Relaxed structures: Cd2Ga2O5

Superlattices of Cd2Ga2O5 and Zn2Ga2O5 were built with (0001) interfaces. Each has n planes of Cd and then n of Zn, and n was varied. Indices refer to the conventional cell of the ordered crystal (R3m). Each stands free: its atoms and lattice relaxed, so the two kinds of layer share one in-plane lattice. The two pure crystals are given unstrained, in the same structure.

ZnCdGa2O5 (R3m), 1 + 1 superlattice, relaxed in PBEsol (VASP):
{"group": "R3m", "cell": {"a": 3.231, "c": 35.044}, "sites": [["Cd", "3a", 0, 0, 0.1625], ["Ga", "3a", 0, 0, 0.4099], ["Ga", "3a", 0, 0, 0.585], ["O", "3a", 0, 0, 0.0747], ["O", "3a", 0, 0, 0.2242], ["O", "3a", 0, 0, 0.3519], ["O", "3a", 0, 0, 0.4655], ["O", "3a", 0, 0, 0.9443], ["Zn", "3a", 0, 0, 0.0015]]}

ZnCdGa2O5 (R3m), 2 + 2 superlattice, relaxed in r2SCAN (VASP):
{"group": "R3m", "cell": {"a": 3.231, "c": 70.298}, "sites": [["Cd", "3a", 0, 0, 0.0786], ["Cd", "3a", 0, 0, 0.5013], ["Ga", "3a", 0, 0, 0.211], ["Ga", "3a", 0, 0, 0.2899], ["Ga", "3a", 0, 0, 0.7023], ["Ga", "3a", 0, 0, 0.7899], ["O", "3a", 0, 0, 0.0356], ["O", "3a", 0, 0, 0.1099], ["O", "3a", 0, 0, 0.1828], ["O", "3a", 0, 0, 0.2394], ["O", "3a", 0, 0, 0.4699], ["O", "3a", 0, 0, 0.5444], ["O", "3a", 0, 0, 0.61], ["O", "3a", 0, 0, 0.674], ["O", "3a", 0, 0, 0.7305], ["O", "3a", 0, 0, 0.97], ["Zn", "3a", 0, 0, 0.5819], ["Zn", "3a", 0, 0, 0.998]]}

ZnCdGa2O5 (R3m), 2 + 2 superlattice, relaxed in PBEsol (VASP):
{"group": "R3m", "cell": {"a": 3.231, "c": 70.161}, "sites": [["Cd", "3a", 0, 0, 0.0788], ["Cd", "3a", 0, 0, 0.5012], ["Ga", "3a", 0, 0, 0.2108], ["Ga", "3a", 0, 0, 0.2899], ["Ga", "3a", 0, 0, 0.7024], ["Ga", "3a", 0, 0, 0.79], ["O", "3a", 0, 0, 0.0356], ["O", "3a", 0, 0, 0.11], ["O", "3a", 0, 0, 0.1827], ["O", "3a", 0, 0, 0.2394], ["O", "3a", 0, 0, 0.47], ["O", "3a", 0, 0, 0.5444], ["O", "3a", 0, 0, 0.6099], ["O", "3a", 0, 0, 0.6739], ["O", "3a", 0, 0, 0.7306], ["O", "3a", 0, 0, 0.97], ["Zn", "3a", 0, 0, 0.5819], ["Zn", "3a", 0, 0, 0.998]]}

Zn2Ga2O5 (R3m), relaxed in PBEsol (VASP):
{"group": "R3m", "cell": {"a": 3.187, "c": 33.656}, "sites": [["Ga", "3a", 0, 0, 0.4201], ["Ga", "3a", 0, 0, 0.5867], ["O", "3a", 0, 0, 0.0585], ["O", "3a", 0, 0, 0.5271], ["O", "3a", 0, 0, 0.6463], ["O", "3a", 0, 0, 0.7817], ["O", "3a", 0, 0, 0.92], ["Zn", "3a", 0, 0, 0], ["Zn", "3a", 0, 0, 0.8402]]}
